Relaxed structures: LaC2

Films of LaC2 with (001) faces were cut to different thicknesses. Each has the bulk's composition, and bare surfaces. The in-plane lattice was held at the bulk's, and all atoms relaxed.

The (001) surface of LaC2 (I4/mmm), 6.6 Å film, relaxed in PBE (GPAW):
6
Lattice="3.9477 0 0 0 3.9477 0 0 0 17.5821" pbc="T T F"
C 0 0 6.554
La 1.974 1.974 7.23
C 0 0 7.85
C 1.974 1.974 9.732
La 0 0 10.352
C 1.974 1.974 11.028

The (001) surface of LaC2 (I4/mmm), 13.1 Å film, relaxed in PBE (GPAW):
12
Lattice="3.9477 0 0 0 3.9477 0 0 0 24.1535" pbc="T T F"
C 0 0 6.529
La 1.974 1.974 7.246
C 0 0 7.819
C 1.974 1.974 9.755
La 0 0 10.441
C 1.974 1.974 11.055
C 0 0 13.099
La 1.974 1.974 13.712
C 0 0 14.399
C 1.974 1.974 16.335
La 0 0 16.907
C 1.974 1.974 17.625
